Relaxed structures: Sb2STe2

In Sb2STe2, one S atom in 7 was replaced by Cl or Br. All runs used one cell of 35 atoms, in which the atoms and the lattice relaxed.

Cl substituting for S in Sb2STe2 (R3m), 1 in 7, relaxed in PBE+D3(BJ) (VASP):
{"group": "R3", "cell": {"a": 11.104, "c": 28.315}, "sites": [["Cl", "3a", 0, 0, 0.2122], ["S", "9b", 0.0413, 0.8064, 0.881], ["S", "9b", 0.1492, 0.4308, 0.2137], ["Sb", "3a", 0, 0, 0.4006], ["Sb", "3a", 0, 0, 0.5913], ["Sb", "9b", 0.0504, 0.7935, 0.2625], ["Sb", "9b", 0.0505, 0.8111, 0.0672], ["Sb", "9b", 0.1396, 0.4307, 0.5929], ["Sb", "9b", 0.1432, 0.4244, 0.4032], ["Te", "3a", 0, 0, 0.7964], ["Te", "3a", 0, 0, 0.994], ["Te", "9b", 0.0451, 0.8094, 0.463], ["Te", "9b", 0.0525, 0.8138, 0.6613], ["Te", "9b", 0.1421, 0.4271, 0.7951], ["Te", "9b", 0.1428, 0.4296, 0.9953]]}

Br substituting for S in Sb2STe2 (R3m), 1 in 7, relaxed in PBE+D3(BJ) (VASP):
{"group": "R3", "cell": {"a": 11.116, "c": 28.478}, "sites": [["Br", "3a", 0, 0, 0.7906], ["S", "9b", 0.0525, 0.2352, 0.4521], ["S", "9b", 0.1391, 0.7068, 0.7849], ["Sb", "3a", 0, 0, 0.408], ["Sb", "3a", 0, 0, 0.5995], ["Sb", "9b", 0.0411, 0.2355, 0.0734], ["Sb", "9b", 0.0545, 0.2427, 0.2642], ["Sb", "9b", 0.1239, 0.7179, 0.4033], ["Sb", "9b", 0.1447, 0.7179, 0.5998], ["Te", "3a", 0, 0, 0.0061], ["Te", "3a", 0, 0, 0.2045], ["Te", "9b", 0.0464, 0.2364, 0.6711], ["Te", "9b", 0.0491, 0.2426, 0.8727], ["Te", "9b", 0.1422, 0.711, 0.2041], ["Te", "9b", 0.1497, 0.7225, 0.0047]]}
